Magnetic moments of Ho2EuWB7 (Cmcm)

The starting structure is that of Ho3WB7 (Cmcm), with the Ho on one of its sites replaced by Eu.

Method
VASP relaxed the atoms and the lattice in PBE+U, with PBE PAW potentials (B, Eu, Ho_3, W_sv), a 520 eV cutoff, Gaussian smearing of 0.1 eV, U = 6 eV on Eu f and 8×8×3 k-points along the computed cell's own vectors. The spins are collinear and spin–orbit coupling is left out, so no moment has an orbital part. An atom's moment is the part within a sphere round it, so the atoms' moments needn't add up to the cell's.

Computing times, on virtual CPUs of a shared server
Method | k-points | Work | Runs | Total CPU time
PBE+U (VASP) | 8×8×3 | 1 cell of 22 atoms, relaxed | 3 | 31 h
A total includes any relaxation, mostly from another method's geometry, and further runs for band edges, spin states, other properties or references, whose cells and meshes can differ.

The 4f electrons of Ho are frozen in the core, as in Ho³⁺, so no computed moment includes theirs. By Hund's rules the free ion has 10 μB, from spin and orbit together, and a crystal's field can lower that. The PBE+U formation energy is against the pure elements, each relaxed by the same method, and has no fitted corrections. In a test on known compounds, such values lay typically 0.05 eV per atom from measured enthalpies, and over 0.18 in one case of ten. It doesn't show whether the crystal is stable against other compounds.

Structure
The crystal is orthorhombic, Cmcm (No. 63), with a = 3.449 Å, b = 16.010 Å, c = 9.634 Å. These and the sites are of the conventional cell, and the computed one has 22 atoms.

Element | Site | Position | Spin moment in PBE+U, without the 4f electrons of Ho (μB)
B | 8f | 0, 0.2740, 0.0295 | 0.00
B | 8f | 0, 0.3663, 0.1471 | −0.01
B | 8f | 0, 0.4802, 0.0926 | 0.00
B | 4c | 0, 0.5445, 1/4 | −0.01
Eu | 4c | 0, 0.7489, 1/4 | 6.62
Ho | 8f | 0, 0.1055, 0.0562 | 0.03
W | 4c | 0, 0.0527, 3/4 | −0.01

Results
Net spin moment of the 22-atom cell, without the 4f electrons of Ho: PBE+U gives 14.04 μB
Formation energy: PBE+U gives −0.425 eV/atom
Volume: PBE+U gives 12.09 Å³ per atom

In PBE+U the state given has parallel spins, and no gap or one of under 0.1 eV. Its spins started with sizes of 7 μB on Eu. The crystal was relaxed from a start with parallel spins. No other order was tried, so the true one is left open. The relaxation kept the symmetry of the atoms and their starting spins. Any distortions of under 0.02 Å were then averaged out.